Relaxed structures: Fe2Co3PtNi2

In Fe2Co3PtNi2, a fraction x of the Fe atoms was replaced by Mn. Every composition used one cell of 8 atoms with 2 of these sites, and the atoms and the lattice relaxed.

Fe2Co3PtNi2 (Cmmm), spin-polarized, relaxed in r2SCAN:
{"group": "Cmmm", "cell": {"a": 7.331, "b": 7.368, "c": 3.457}, "sites": [["Co", "2b", 0, 0.5, 0], ["Co", "4j", 0, 0.2586, 0.5], ["Fe", "4e", 0.25, 0.25, 0], ["Ni", "4h", 0.2435, 0.5, 0.5], ["Pt", "2a", 0, 0, 0]]}

MnFeCo3PtNi2 (P2/m), spin-polarized, relaxed in HSE06:
{"group": "P2/m", "cell": {"a": 5.364, "b": 3.446, "c": 5.423, "beta": 92.57}, "sites": [["Co", "1g", 0.5, 0, 0.5], ["Co", "2n", 0.248, 0.5, 0.2603], ["Fe", "1c", 0, 0, 0.5], ["Mn", "1d", 0.5, 0, 0], ["Ni", "2n", 0.2487, 0.5, 0.7403], ["Pt", "1a", 0, 0, 0]]}

Mn2Co3PtNi2 (Cmmm), spin-polarized, relaxed in PBEsol:
{"group": "Cmmm", "cell": {"a": 7.12, "b": 7.153, "c": 3.507}, "sites": [["Co", "2b", 0, 0.5, 0], ["Co", "4j", 0, 0.2581, 0.5], ["Mn", "4e", 0.25, 0.25, 0], ["Ni", "4h", 0.2433, 0.5, 0.5], ["Pt", "2a", 0, 0, 0]]}
